Cubic Ag2Y from first principles

This crystal was built from Li2Ca (Fd-3m) by replacing Ca by Y, then replacing Li by Ag.

Method
The geometry is from LDA (VASP, 520 eV cutoff) under symmetry constraints. Values from the machine-learned potential PET-OMat-S, r2SCAN (VASP) and PBE (Quantum ESPRESSO) follow a separate relaxation.

Computing times, on virtual CPUs of a shared server
Method | k-points | One run
LDA (VASP) | 8×8×8 | not given
PBE (Quantum ESPRESSO) | 8×8×8 | 1.7 min on 4 CPUs
r2SCAN (VASP) | 8×8×8 | not given
PET-OMat-S | n/a | under 1 s on 1 CPU
One run is the wall time to compute the 6-atom cell from scratch, at fixed geometry with those k-points, plus any analysis of its bands, orbitals and charges, which differs between methods.

The density of states is a broadened average over interpolated bands, and can be 20% or more from the value at the Fermi level itself. LDA: This metal's shear constants change too much with the k-mesh or smearing to give.

Structure
{"space_group": "Fd-3m (No. 227, origin choice 1)", "abc_angstrom": [7.809, 7.809, 7.809], "angles": [90, 90, 90], "sites": [["Ag", "16c", 0.125, 0.125, 0.125], ["Y", "8b", 0, 0, 0.5]]}

Properties
Property | LDA | PET-OMat-S | r2SCAN | PBE
Formation energy (eV/atom) | −0.223 | −0.193 | n/a | −0.197
Volume per atom (Å³) | 19.84 | 21.92 | 21.38 | 21.79
Bulk modulus (GPa) | 99 | 67 | 81 | n/a
Density of states at E_F (states/eV per atom) | 0.87 | n/a | 0.77 | 0.85
Highest phonon at Γ (cm⁻¹) | 231 | 199 | n/a | n/a

It has no band gap in LDA.

Stability
At 0 K, LDA finds no imaginary vibration at the zone centre.